Relaxed structures: VSnO2

The amount of Pb in VSnO2 was varied, by putting it in place of one Sn atom in cells of 28 and 16 atoms. In each cell the atoms and the lattice relaxed.

Pb substituting for Sn in VSnO2 (R-3m), 14.3% Pb, spin-polarized, relaxed in PBEsol (our DFT code):
{"group": "R-3", "cell": {"a": 8.05, "c": 20.107}, "sites": [["O", "6c", 0, 0, 0.1223], ["O", "18f", 0.0457, 0.8135, 0.5517], ["O", "18f", 0.052, 0.8104, 0.7845], ["Pb", "3a", 0, 0, 0], ["Sn", "18f", 0.0449, 0.8101, 0.6699], ["V", "3b", 0, 0, 0.5], ["V", "18f", 0.0552, 0.8095, 0.1666]]}

Pb substituting for Sn in VSnO2 (R-3m), 14.3% Pb, spin-polarized, relaxed in HSE06 (our DFT code):
{"group": "R-3", "cell": {"a": 8.183, "c": 19.841}, "sites": [["O", "6c", 0, 0, 0.122], ["O", "18f", 0.0464, 0.8081, 0.5501], ["O", "18f", 0.0475, 0.8062, 0.7816], ["Pb", "3a", 0, 0, 0], ["Sn", "18f", 0.0416, 0.8071, 0.6688], ["V", "3b", 0, 0, 0.5], ["V", "18f", 0.0481, 0.8087, 0.1671]]}

Pb substituting for Sn in VSnO2 (R-3m), 25% Pb, spin-polarized, relaxed in r2SCAN (VASP) (doubtful):
{"group": "R-3m", "cell": {"a": 6.162, "c": 20.095}, "sites": [["O", "6c", 0, 0, 0.1198], ["O", "18h", 0.0052, 0.5026, 0.1156], ["Pb", "3a", 0, 0, 0], ["Sn", "9e", 0, 0.5, 0], ["V", "3b", 0, 0, 0.5], ["V", "9d", 0, 0.5, 0.5]]}

Pb substituting for Sn in VSnO2 (R-3m), 25% Pb, spin-polarized, relaxed in PBEsol (our DFT code):
{"group": "R-3m", "cell": {"a": 6.103, "c": 20.184}, "sites": [["O", "6c", 0, 0, 0.1201], ["O", "18h", 0.0017, 0.5009, 0.117], ["Pb", "3a", 0, 0, 0], ["Sn", "9e", 0, 0.5, 0], ["V", "3b", 0, 0, 0.5], ["V", "9d", 0, 0.5, 0.5]]}

Pb substituting for Sn in VSnO2 (R-3m), 25% Pb, spin-polarized, relaxed in HSE06 (our DFT code):
{"group": "R-3m", "cell": {"a": 6.21, "c": 19.883}, "sites": [["O", "6c", 0, 0, 0.1209], ["O", "18h", 0.0023, 0.5012, 0.1156], ["Pb", "3a", 0, 0, 0], ["Sn", "9e", 0, 0.5, 0], ["V", "3b", 0, 0, 0.5], ["V", "9d", 0, 0.5, 0.5]]}
